Relaxed structures: Hf5Ti2C3N4

The amount of Zr in Hf5Ti2C3N4 was varied, by putting it in place of one Hf atom (site 5 of 5) in cells of 42 and 14 atoms. In each cell the atoms and the lattice relaxed.

Hf5Ti2C3N4 (R3m), relaxed in PBEsol:
{"group": "R3m", "cell": {"a": 3.165, "c": 54.032}, "sites": [["C", "3a", 0, 0, 0.2179], ["C", "3a", 0, 0, 0.5009], ["C", "3a", 0, 0, 0.9298], ["Hf", "3a", 0, 0, 0.1442], ["Hf", "3a", 0, 0, 0.4277], ["Hf", "3a", 0, 0, 0.7129], ["Hf", "3a", 0, 0, 0.8601], ["Hf", "3a", 0, 0, 0.9975], ["N", "3a", 0, 0, 0.0704], ["N", "3a", 0, 0, 0.3551], ["N", "3a", 0, 0, 0.6411], ["N", "3a", 0, 0, 0.7851], ["Ti", "3a", 0, 0, 0.2839], ["Ti", "3a", 0, 0, 0.5735]]}

Zr substituting for Hf (site 5 of 5) in Hf5Ti2C3N4 (R3m), 6.67% Zr, relaxed in r2SCAN:
42
Lattice="-0.0003 -5.5225 -0.0009 -4.7821 2.761 0.0018 1.5991 -0.9233 -18.1339" pbc="T T T"
N -1.562 -4.589 -16.972
N -3.184 -1.875 -16.972
N -0.023 -1.828 -16.972
Hf -1.59 -2.764 -15.613
Zr -3.184 -0.002 -15.605
Hf 0.004 -0.002 -15.613
N -0.026 -3.701 -14.274
N -3.185 -3.65 -14.273
N -1.561 -0.94 -14.273
Hf -3.185 -1.837 -13.009
Hf 0.009 -1.846 -13.011
Hf -1.596 0.915 -13.009
N -1.591 -2.763 -11.692
N -3.185 -0.002 -11.688
N 0.003 -0.002 -11.692
Hf 0.002 -3.684 -10.285
Hf -1.591 -0.923 -10.284
Hf -3.185 1.839 -10.283
C -3.186 -1.842 -9.033
C 0.003 -1.842 -9.034
C -1.592 0.919 -9.033
Hf -1.592 -2.763 -7.607
Hf -3.186 -0.002 -7.606
Hf 0.002 -0.001 -7.607
C 0.002 -3.683 -6.296
C -1.591 -0.922 -6.295
C -3.186 1.839 -6.294
Ti -3.187 -1.842 -5.077
Ti 0.002 -1.842 -5.08
Ti -1.592 0.919 -5.077
C -1.593 -2.762 -3.815
C -3.187 -0.001 -3.815
C 0.002 -0.001 -3.815
Ti 0.001 -3.68 -2.704
Ti -1.591 -0.923 -2.703
Ti -3.189 1.839 -2.702
N -3.188 -1.841 -1.364
N 0 -1.841 -1.371
N -1.594 0.92 -1.364
Hf -1.591 -2.759 -0.126
Hf -3.193 0.003 -0.125
Hf -0.001 -0.005 -0.126

Zr substituting for Hf (site 5 of 5) in Hf5Ti2C3N4 (R3m), 6.67% Zr, relaxed in PBEsol:
42
Lattice="0 -5.4859 -0.0007 -4.751 2.743 0.0015 1.5878 -0.9167 -18.0099" pbc="T T T"
N -1.558 -4.562 -16.856
N -3.163 -1.855 -16.855
N -0.018 -1.818 -16.856
Hf -1.58 -2.745 -15.513
Zr -3.164 -0.002 -15.507
Hf 0.003 -0.002 -15.513
N -0.019 -3.672 -14.187
N -3.164 -3.633 -14.186
N -1.558 -0.929 -14.186
Hf -3.164 -1.825 -12.917
Hf 0.008 -1.833 -12.918
Hf -1.585 0.91 -12.917
N -1.581 -2.744 -11.603
N -3.165 -0.001 -11.6
N 0.002 -0.001 -11.603
Hf 0.002 -3.659 -10.219
Hf -1.581 -0.916 -10.218
Hf -3.165 1.828 -10.218
C -3.165 -1.83 -8.956
C 0.002 -1.83 -8.957
C -1.582 0.913 -8.956
Hf -1.582 -2.744 -7.553
Hf -3.166 -0.001 -7.552
Hf 0.002 -0.001 -7.553
C 0.002 -3.658 -6.239
C -1.581 -0.916 -6.239
C -3.166 1.828 -6.238
Ti -3.166 -1.829 -5.033
Ti 0.002 -1.829 -5.035
Ti -1.582 0.913 -5.033
C -1.582 -2.744 -3.797
C -3.166 -0.001 -3.797
C 0.001 -0.001 -3.797
Ti 0.001 -3.656 -2.673
Ti -1.582 -0.915 -2.672
Ti -3.168 1.827 -2.671
N -3.167 -1.829 -1.383
N 0 -1.829 -1.388
N -1.583 0.914 -1.383
Hf -1.58 -2.74 -0.134
Hf -3.171 0.002 -0.133
Hf 0 -0.004 -0.134

Zr substituting for Hf (site 5 of 5) in Hf5Ti2C3N4 (R3m), 20% Zr, relaxed in r2SCAN:
14
Lattice="-3.1907 0 0 1.5953 -2.7632 0 1.5953 0.9211 18.1905" pbc="T T T"
N -1.595 -0.921 1.113
Zr 0 -1.842 2.529
N 0 0 3.93
Hf -1.595 -0.921 5.159
N 0 -1.842 6.475
Hf 0 0 7.889
C 1.595 -0.921 9.137
Hf 0 -1.842 10.561
C 0 0 11.875
Ti 1.595 -0.921 13.088
C 0 -1.842 14.355
Ti 0 0 15.462
N 1.595 -0.921 16.806
Hf 0 -1.842 18.049

Zr substituting for Hf (site 5 of 5) in Hf5Ti2C3N4 (R3m), 20% Zr, relaxed in PBEsol:
14
Lattice="-3.1693 0 0 1.5846 -2.7447 0 1.5846 0.9149 18.054" pbc="T T T"
N -1.585 -0.915 1.118
Zr 0 -1.83 2.503
N 0 0 3.876
Hf -1.585 -0.915 5.123
N 0 -1.83 6.432
Hf 0 0 7.822
C 1.585 -0.915 9.083
Hf 0 -1.83 10.483
C 0 0 11.8
Ti 1.585 -0.915 13
C 0 -1.83 14.241
Ti 0 0 15.361
N 1.585 -0.915 16.655
Hf 0 -1.83 17.908
